Relaxed structures: ScS

In ScS, every S atom was replaced by P or Se. Each began in the structure of ScS, and the atoms and the lattice relaxed within its symmetry.

ScS (Fm-3m), relaxed in RPBE (VASP):
{"group": "Fm-3m", "cell": {"a": 5.272}, "sites": [["S", "4a", 0, 0, 0], ["Sc", "4b", 0, 0, 0.5]]}

ScS (Fm-3m), relaxed in vdW-DF-C09 (SIESTA):
{"group": "Fm-3m", "cell": {"a": 5.162}, "sites": [["S", "4a", 0, 0, 0], ["Sc", "4b", 0, 0, 0.5]]}

ScP (Fm-3m), relaxed in RPBE (VASP):
{"group": "Fm-3m", "cell": {"a": 5.362}, "sites": [["P", "4a", 0, 0, 0], ["Sc", "4b", 0, 0, 0.5]]}

ScP (Fm-3m), relaxed in vdW-DF-C09 (SIESTA):
{"group": "Fm-3m", "cell": {"a": 5.265}, "sites": [["P", "4a", 0, 0, 0], ["Sc", "4b", 0, 0, 0.5]]}

ScSe (Fm-3m), relaxed in RPBE (VASP):
{"group": "Fm-3m", "cell": {"a": 5.538}, "sites": [["Sc", "4b", 0, 0, 0.5], ["Se", "4a", 0, 0, 0]]}

ScSe (Fm-3m), relaxed in vdW-DF-C09 (SIESTA):
{"group": "Fm-3m", "cell": {"a": 5.426}, "sites": [["Sc", "4b", 0, 0, 0.5], ["Se", "4a", 0, 0, 0]]}

ScSe (Fm-3m), held on the lattice of ScS, relaxed in RPBE (VASP):
{"group": "Fm-3m", "cell": {"a": 5.272}, "sites": [["Sc", "4b", 0, 0, 0.5], ["Se", "4a", 0, 0, 0]]}

ScSe (Fm-3m), held on the lattice of ScS, relaxed in vdW-DF-C09 (SIESTA):
{"group": "Fm-3m", "cell": {"a": 5.162}, "sites": [["Sc", "4b", 0, 0, 0.5], ["Se", "4a", 0, 0, 0]]}
